Relaxed structures: LaIrSi3

Biaxial strain was applied to LaIrSi3 in the (110) plane. Positive strain is tensile. The atoms and the rest of the lattice relaxed, so that the only stress is the imposed one.

LaIrSi3 (I4mm), relaxed in AM05 (VASP):
{"group": "I4mm", "cell": {"a": 4.245, "c": 9.803}, "sites": [["Ir", "2a", 0, 0, 0.3467], ["La", "2a", 0, 0, 0.0009], ["Si", "2a", 0, 0, 0.5881], ["Si", "4b", 0, 0.5, 0.2374]]}

LaIrSi3 (I4mm), relaxed in vdW-DF-cx (SIESTA):
{"group": "I4mm", "cell": {"a": 4.286, "c": 9.847}, "sites": [["Ir", "2a", 0, 0, 0.3469], ["La", "2a", 0, 0, 0.9995], ["Si", "2a", 0, 0, 0.5888], ["Si", "4b", 0, 0.5, 0.2376]]}

LaIrSi3 (I4mm), -0.75% biaxial strain in the (110) plane, relaxed in r2SCAN (our DFT code):
{"group": "Fmm2", "cell": {"a": 6.017, "b": 6.101, "c": 9.794}, "sites": [["Ir", "4a", 0, 0, 0.3457], ["La", "4a", 0, 0, 0.0005], ["Si", "4a", 0, 0, 0.5882], ["Si", "8b", 0.25, 0.25, 0.238]]}

LaIrSi3 (I4mm), -0.75% biaxial strain in the (110) plane, relaxed in PBEsol (our DFT code):
{"group": "Fmm2", "cell": {"a": 5.972, "b": 6.056, "c": 9.74}, "sites": [["Ir", "4a", 0, 0, 0.3464], ["La", "4a", 0, 0, 0.0003], ["Si", "4a", 0, 0, 0.5885], ["Si", "8b", 0.25, 0.25, 0.2376]]}

LaIrSi3 (I4mm), -0.75% biaxial strain in the (110) plane, relaxed in AM05 (VASP):
{"group": "Fmm2", "cell": {"a": 5.958, "b": 6.042, "c": 9.729}, "sites": [["Ir", "4a", 0, 0, 0.3468], ["La", "4a", 0, 0, 0.0001], ["Si", "4a", 0, 0, 0.589], ["Si", "8b", 0.25, 0.25, 0.2373]]}

LaIrSi3 (I4mm), -0.75% biaxial strain in the (110) plane, relaxed in vdW-DF-cx (SIESTA):
{"group": "Fmm2", "cell": {"a": 6.017, "b": 6.098, "c": 9.774}, "sites": [["Ir", "4a", 0, 0, 0.347], ["La", "4a", 0, 0, 0.9988], ["Si", "4a", 0, 0, 0.5897], ["Si", "8b", 0.25, 0.25, 0.2375]]}

LaIrSi3 (I4mm), -1.5% biaxial strain in the (110) plane, relaxed in r2SCAN (our DFT code):
{"group": "Fmm2", "cell": {"a": 5.971, "b": 6.141, "c": 9.72}, "sites": [["Ir", "4a", 0, 0, 0.3458], ["La", "4a", 0, 0, 0.9998], ["Si", "4a", 0, 0, 0.5892], ["Si", "8b", 0.25, 0.25, 0.2379]]}

LaIrSi3 (I4mm), -1.5% biaxial strain in the (110) plane, relaxed in PBEsol (our DFT code):
{"group": "Fmm2", "cell": {"a": 5.927, "b": 6.097, "c": 9.666}, "sites": [["Ir", "4a", 0, 0, 0.3465], ["La", "4a", 0, 0, 0.9995], ["Si", "4a", 0, 0, 0.5895], ["Si", "8b", 0.25, 0.25, 0.2375]]}

LaIrSi3 (I4mm), -1.5% biaxial strain in the (110) plane, relaxed in AM05 (VASP):
{"group": "Fmm2", "cell": {"a": 5.913, "b": 6.084, "c": 9.655}, "sites": [["Ir", "4a", 0, 0, 0.3468], ["La", "4a", 0, 0, 0.9993], ["Si", "4a", 0, 0, 0.59], ["Si", "8b", 0.25, 0.25, 0.2372]]}

LaIrSi3 (I4mm), -1.5% biaxial strain in the (110) plane, relaxed in vdW-DF-cx (SIESTA):
{"group": "Fmm2", "cell": {"a": 5.972, "b": 6.139, "c": 9.701}, "sites": [["Ir", "4a", 0, 0, 0.347], ["La", "4a", 0, 0, 0.9981], ["Si", "4a", 0, 0, 0.5907], ["Si", "8b", 0.25, 0.25, 0.2374]]}

LaIrSi3 (I4mm), -2.25% biaxial strain in the (110) plane, relaxed in r2SCAN (our DFT code):
{"group": "Fmm2", "cell": {"a": 5.926, "b": 6.182, "c": 9.646}, "sites": [["Ir", "4a", 0, 0, 0.3459], ["La", "4a", 0, 0, 0.9989], ["Si", "4a", 0, 0, 0.5903], ["Si", "8b", 0.25, 0.25, 0.2377]]}

LaIrSi3 (I4mm), -2.25% biaxial strain in the (110) plane, relaxed in PBEsol (our DFT code):
{"group": "Fmm2", "cell": {"a": 5.882, "b": 6.141, "c": 9.593}, "sites": [["Ir", "4a", 0, 0, 0.3465], ["La", "4a", 0, 0, 0.9987], ["Si", "4a", 0, 0, 0.5905], ["Si", "8b", 0.25, 0.25, 0.2374]]}

LaIrSi3 (I4mm), -2.25% biaxial strain in the (110) plane, relaxed in AM05 (VASP):
{"group": "Fmm2", "cell": {"a": 5.868, "b": 6.128, "c": 9.582}, "sites": [["Ir", "4a", 0, 0, 0.3469], ["La", "4a", 0, 0, 0.9984], ["Si", "4a", 0, 0, 0.591], ["Si", "8b", 0.25, 0.25, 0.2371]]}

LaIrSi3 (I4mm), -2.25% biaxial strain in the (110) plane, relaxed in vdW-DF-cx (SIESTA):
{"group": "Fmm2", "cell": {"a": 5.926, "b": 6.185, "c": 9.627}, "sites": [["Ir", "4a", 0, 0, 0.3469], ["La", "4a", 0, 0, 0.9974], ["Si", "4a", 0, 0, 0.5917], ["Si", "8b", 0.25, 0.25, 0.2372]]}

LaIrSi3 (I4mm), -2.25% biaxial strain in the (110) plane, other dimensions held, relaxed in r2SCAN (our DFT code):
{"group": "Fmm2", "cell": {"a": 5.926, "b": 6.062, "c": 9.646}, "sites": [["Ir", "4a", 0, 0, 0.3468], ["La", "4a", 0, 0, 0.9991], ["Si", "4a", 0, 0, 0.5903], ["Si", "8b", 0.25, 0.25, 0.2372]]}

LaIrSi3 (I4mm), -2.25% biaxial strain in the (110) plane, other dimensions held, relaxed in PBEsol (our DFT code):
{"group": "Fmm2", "cell": {"a": 5.882, "b": 6.017, "c": 9.593}, "sites": [["Ir", "4a", 0, 0, 0.3475], ["La", "4a", 0, 0, 0.9989], ["Si", "4a", 0, 0, 0.5905], ["Si", "8b", 0.25, 0.25, 0.2368]]}

LaIrSi3 (I4mm), -2.25% biaxial strain in the (110) plane, other dimensions held, relaxed in AM05 (VASP):
{"group": "Fmm2", "cell": {"a": 5.868, "b": 6.003, "c": 9.582}, "sites": [["Ir", "4a", 0, 0, 0.3479], ["La", "4a", 0, 0, 0.9987], ["Si", "4a", 0, 0, 0.591], ["Si", "8b", 0.25, 0.25, 0.2365]]}

LaIrSi3 (I4mm), -2.25% biaxial strain in the (110) plane, other dimensions held, relaxed in vdW-DF-cx (SIESTA):
{"group": "Fmm2", "cell": {"a": 5.926, "b": 6.063, "c": 9.627}, "sites": [["Ir", "4a", 0, 0, 0.3479], ["La", "4a", 0, 0, 0.9977], ["Si", "4a", 0, 0, 0.5917], ["Si", "8b", 0.25, 0.25, 0.2366]]}
